Relaxed structures: Ta2RuCoSi2

Films of Ta2RuCoSi2 with (11-20) faces were cut to different thicknesses. Each has the bulk's composition, and bare surfaces. Indices refer to the conventional cell of the ordered crystal (R-3m). The in-plane lattice was held at the bulk's, and all atoms relaxed.

Ta2RuCoSi2 (R-3m), relaxed in PBEsol:
{"group": "R-3m", "cell": {"a": 3.915, "c": 21.621}, "sites": [["Co", "3b", 0, 0, 0.5], ["Ru", "3a", 0, 0, 0], ["Si", "6c", 0, 0, 0.3805], ["Ta", "6c", 0, 0, 0.1197]]}

Ta2RuCoSi2 (R-3m), relaxed in r2SCAN+rVV10:
{"group": "R-3m", "cell": {"a": 3.921, "c": 21.688}, "sites": [["Co", "3b", 0, 0, 0.5], ["Ru", "3a", 0, 0, 0], ["Si", "6c", 0, 0, 0.3806], ["Ta", "6c", 0, 0, 0.1199]]}

The (11-20) surface of Ta2RuCoSi2 (R-3m), 3.9 Å film, relaxed in r2SCAN:
12
Lattice="7.586 0.002 0 -2.0395 6.4975 0 0 0 14.9581" pbc="T T F"
Ta 3.996 2.282 6.268
Ta 1.55 4.217 6.268
Ru -1.02 3.249 6.559
Co 3.793 0.001 6.987
Si 6.005 0.928 7.052
Si -0.459 5.572 7.052
Si 0.561 2.323 7.906
Si 4.985 4.177 7.906
Co 2.773 3.25 7.971
Ru 0 0 8.399
Ta 2.57 0.968 8.69
Ta 2.977 5.531 8.69

The (11-20) surface of Ta2RuCoSi2 (R-3m), 3.9 Å film, relaxed in PBEsol:
12
Lattice="7.5532 0.0018 0 -2.0309 6.4699 0 0 0 14.9581" pbc="T T F"
Ta 3.982 2.283 6.273
Ta 1.54 4.188 6.273
Ru -1.015 3.235 6.551
Co 3.777 0.001 6.974
Si 5.984 0.918 7.039
Si -0.462 5.553 7.039
Si 0.553 2.318 7.919
Si 4.969 4.153 7.919
Co 2.761 3.236 7.984
Ru 0 0 8.407
Ta 2.556 0.953 8.685
Ta 2.966 5.518 8.685

The (11-20) surface of Ta2RuCoSi2 (R-3m), 3.9 Å film, relaxed in r2SCAN+rVV10:
12
Lattice="7.5744 0.0045 0 -2.0342 6.4806 0 0 0 14.9581" pbc="T T F"
Ta 3.99 2.279 6.267
Ta 1.55 4.206 6.267
Ru -1.017 3.24 6.555
Co 3.787 0.002 6.984
Si 5.999 0.923 7.045
Si -0.459 5.562 7.045
Si 0.558 2.322 7.913
Si 4.982 4.163 7.913
Co 2.77 3.243 7.974
Ru 0 0 8.403
Ta 2.567 0.966 8.691
Ta 2.973 5.52 8.691

The (11-20) surface of Ta2RuCoSi2 (R-3m), 5.9 Å film, relaxed in r2SCAN:
18
Lattice="7.586 0.002 0 -2.0395 6.4975 0 0 0 16.9163" pbc="T T F"
Ta 4.076 2.449 6.502
Ru -1.02 3.249 6.521
Ta 1.471 4.051 6.502
Co 3.793 0.001 6.675
Si 6.088 0.879 6.718
Si -0.542 5.62 6.718
Ru 0 0 8.458
Ta 2.507 0.879 8.458
Si 0.17 2.492 8.458
Co 2.773 3.25 8.458
Si 5.377 4.007 8.458
Ta 3.04 5.621 8.458
Co 3.793 0.001 10.241
Si 6.088 0.879 10.198
Si -0.542 5.62 10.198
Ta 4.076 2.449 10.415
Ru -1.02 3.249 10.395
Ta 1.471 4.051 10.415

The (11-20) surface of Ta2RuCoSi2 (R-3m), 5.9 Å film, relaxed in PBEsol:
18
Lattice="7.5532 0.0018 0 -2.0309 6.4699 0 0 0 16.9163" pbc="T T F"
Ta 4.063 2.452 6.515
Ru -1.015 3.235 6.525
Ta 1.46 4.02 6.515
Co 3.777 0.001 6.67
Si 6.067 0.874 6.725
Si -0.545 5.598 6.725
Ru 0 0 8.458
Ta 2.5 0.873 8.458
Si 0.18 2.486 8.458
Co 2.761 3.236 8.458
Si 5.342 3.985 8.458
Ta 3.023 5.599 8.458
Co 3.777 0.001 10.246
Si 6.067 0.874 10.191
Si -0.545 5.598 10.191
Ta 4.063 2.452 10.402
Ru -1.015 3.235 10.391
Ta 1.46 4.02 10.402

The (11-20) surface of Ta2RuCoSi2 (R-3m), 5.9 Å film, relaxed in r2SCAN+rVV10:
18
Lattice="7.5744 0.0045 0 -2.0342 6.4806 0 0 0 16.9163" pbc="T T F"
Ta 4.071 2.448 6.504
Ru -1.017 3.24 6.519
Ta 1.469 4.037 6.504
Co 3.787 0.002 6.675
Si 6.082 0.873 6.71
Si -0.542 5.612 6.71
Ru 0 0 8.458
Ta 2.503 0.875 8.458
Si 0.169 2.487 8.458
Co 2.77 3.243 8.458
Si 5.371 3.998 8.458
Ta 3.037 5.61 8.458
Co 3.787 0.002 10.241
Si 6.082 0.873 10.206
Si -0.542 5.612 10.206
Ta 4.071 2.448 10.412
Ru -1.017 3.24 10.397
Ta 1.469 4.037 10.412

The (11-20) surface of Ta2RuCoSi2 (R-3m), 7.8 Å film, relaxed in r2SCAN:
24
Lattice="7.586 0.002 0 -2.0395 6.4975 0 0 0 18.8744" pbc="T T F"
Ta 4.077 2.468 6.508
Ru -1.02 3.249 6.547
Ta 1.47 4.032 6.508
Co 3.793 0.001 6.683
Si 6.066 0.881 6.67
Si -0.519 5.618 6.67
Ru 0 0 8.347
Ta 2.488 0.836 8.439
Co 2.773 3.25 8.429
Ta 3.058 5.663 8.439
Si 0.191 2.481 8.495
Si 5.356 4.019 8.495
Co 3.793 0.001 10.445
Si 6.375 0.77 10.379
Ta 4.078 2.415 10.435
Ta 1.469 4.085 10.435
Si -0.829 5.729 10.379
Ru -1.02 3.249 10.527
Si 0.501 2.369 12.204
Co 2.773 3.25 12.192
Si 5.046 4.13 12.204
Ru 0 0 12.328
Ta 2.489 0.783 12.366
Ta 3.057 5.716 12.366

The (11-20) surface of Ta2RuCoSi2 (R-3m), 7.8 Å film, relaxed in PBEsol:
24
Lattice="7.5532 0.0018 0 -2.0309 6.4699 0 0 0 18.8744" pbc="T T F"
Ta 4.066 2.469 6.523
Ta 1.457 4.002 6.523
Ru -1.015 3.235 6.561
Co 3.777 0.001 6.675
Si 6.049 0.876 6.676
Si -0.527 5.595 6.676
Ru 0 0 8.356
Ta 2.481 0.83 8.439
Co 2.761 3.236 8.441
Ta 3.042 5.642 8.439
Si 0.202 2.472 8.503
Si 5.321 4 8.503
Co 3.777 0.001 10.433
Si 6.336 0.765 10.371
Ta 4.057 2.407 10.435
Ta 1.465 4.065 10.435
Si -0.814 5.707 10.371
Ru -1.015 3.235 10.518
Si 0.488 2.36 12.198
Co 2.761 3.236 12.199
Si 5.034 4.111 12.198
Ru 0 0 12.313
Ta 2.472 0.767 12.351
Ta 3.05 5.704 12.351

The (11-20) surface of Ta2RuCoSi2 (R-3m), 7.8 Å film, relaxed in r2SCAN+rVV10:
24
Lattice="7.5744 0.0045 0 -2.0342 6.4806 0 0 0 18.8744" pbc="T T F"
Ta 4.073 2.47 6.515
Ta 1.467 4.015 6.515
Ru -1.017 3.24 6.553
Co 3.787 0.002 6.68
Si 6.058 0.874 6.659
Si -0.518 5.611 6.659
Ru 0 0 8.345
Ta 2.485 0.834 8.439
Co 2.77 3.243 8.437
Ta 3.055 5.651 8.439
Si 0.191 2.475 8.502
Si 5.35 4.01 8.502
Co 3.787 0.002 10.437
Si 6.367 0.77 10.373
Ta 4.072 2.41 10.436
Ta 1.468 4.075 10.436
Si -0.827 5.715 10.373
Ru -1.017 3.24 10.529
Si 0.499 2.371 12.215
Co 2.77 3.243 12.194
Si 5.041 4.114 12.215
Ru 0 0 12.322
Ta 2.484 0.775 12.359
Ta 3.056 5.71 12.359
